Monoclinic Re2S3Te from first principles

This crystal was built from W2S3Se (Pm) by replacing Se by Te, then replacing W by Re.

r2SCAN+D3(BJ): meta-GGA DFT (our DFT code), gave the structure
rVV10: plane-wave DFT (our DFT code), relaxed for itself
HSE06+D3(BJ): hybrid DFT (our DFT code), relaxed for itself

Computing times, on virtual CPUs of a shared AMD EPYC server
Method | k-points | One run
r2SCAN+D3(BJ) (our DFT code) | 7×11×5 | 98 s on 1 CPU
r2SCAN+D3(BJ) (VASP) | 7×11×5 | not given
rVV10 (our DFT code) | 7×11×5 | 63 s on 1 CPU
r2SCAN+rVV10 (VASP) | 7×11×5 | not given
HISS+SOC (our DFT code) | 4×6×3 | 4.7 min on 4 CPUs
HSE06+D3(BJ) (our DFT code) | 7×10×5 | 90 s on 4 CPUs
One run is the wall time to compute the 6-atom cell from scratch, at fixed geometry with those k-points, plus any analysis of its bands, orbitals and charges, which differs between methods.

A machine-learned potential finds that this structure, once disturbed, distorts and gains at least 9 meV per atom. The formation energy's elemental references include the S8 molecule. HSE06+D3(BJ) (our DFT code): In tests on layered crystals, this functional made a layer's own lattice about 1% too small, and put the layers about 3% too close. The density of states is a broadened average over interpolated bands, and can be 20% or more from the value at the Fermi level itself.

The crystal is monoclinic (Pm). Its primitive cell in extended XYZ format, in Å:
6
Lattice="-5.8905 0 -0.5237 0 3.1103 0 2.1259 0 -6.3029" pbc="T T T"
S -1.966 0 -5.334
S 1.054 1.555 -4.69
S -0.841 1.555 -1.673
Te -3.837 0 -2.032
Re 1.911 0 -6.275
Re -0.502 1.555 -6.464

Property | Method and value
Formation energy (eV/atom) | r2SCAN+D3(BJ) gives −0.370, rVV10 gives −0.286, HSE06+D3(BJ) gives −0.408
Volume per atom (Å³) | r2SCAN+D3(BJ) gives 19.82, rVV10 gives 20.54, HSE06+D3(BJ) gives 18.52
Bulk modulus (GPa) | rVV10 gives 51, HSE06+D3(BJ) gives 68
Density of states at E_F (states/eV per atom) | r2SCAN+D3(BJ) gives 0.30, rVV10 gives 0.32
Shear modulus (GPa) | rVV10 gives 23, HSE06+D3(BJ) gives 40
Highest phonon at Γ (cm⁻¹) | r2SCAN+D3(BJ) gives 400, rVV10 gives 376, HSE06+D3(BJ) gives 431

It has no band gap in r2SCAN+D3(BJ), and the states at the Fermi level are mainly Re d.

At 0 K, r2SCAN+D3(BJ) finds no imaginary vibration at the zone centre.